Trigonal Mg2ScPd9 from first principles

Mg2ScPd9 was derived from Mg2ScNi9 (R-3m) by replacing Ni by Pd.

How was it computed?
PBEsol: plane-wave DFT (VASP), gave the structure
MACE-MPA-0: machine-learned potential, relaxed for itself

Computing times, on virtual CPUs of a shared AMD EPYC server
Method | k-points | One run
PBEsol (VASP) | 8×8×8 | 2.1 min on 6 CPUs
r2SCAN (VASP) | 8×8×8 | 4.4 min on 12 CPUs
MS1 (VASP) | 8×8×8 | 3.9 min on 12 CPUs
MACE-MPA-0 | n/a | under 1 s on 1 CPU
One run is the wall time to compute the 12-atom cell from scratch, at fixed geometry with those k-points, plus any analysis of its bands, orbitals and charges, which differs between methods.

A machine-learned potential finds that this structure, once disturbed, distorts and gains at least 153 meV per atom. The density of states is a broadened average over interpolated bands, and can be 20% or more from the value at the Fermi level itself.

Where are the atoms?
The crystal is trigonal (R-3m). Its primitive cell in extended XYZ format, in Å:
12
Lattice="-5.1411 0 0 -2.5705 4.4523 0 0 -2.9682 -8.6975" pbc="T T T"
Mg -2.571 1.484 -4.98
Mg -5.141 0 -3.717
Sc 0 0 0
Pd -2.571 -1.484 -4.349
Pd -2.571 -1.484 -8.693
Pd -5.141 2.968 -0.005
Pd -6.438 2.219 -2.238
Pd -1.273 -0.735 -6.46
Pd -3.844 2.219 -2.238
Pd -3.868 -0.735 -6.46
Pd -2.571 0.014 -2.238
Pd -5.141 1.47 -6.46

What does the calculation predict?
Formation energy (eV/atom): PBEsol gives −0.378, MACE-MPA-0 gives −0.372
Volume per atom (Å³): PBEsol gives 16.59, MACE-MPA-0 gives 17.55
Bulk modulus (GPa): MACE-MPA-0 gives 121
Density of states within 0.4 eV of E_F (states/eV per atom): PBEsol gives 0.66

It has no band gap in PBEsol, and the states at the Fermi level are mainly Pd d.

What is known of its stability?
At 0 K, MACE-MPA-0 finds it unstable, with imaginary vibration at the zone centre (down to 60i cm⁻¹).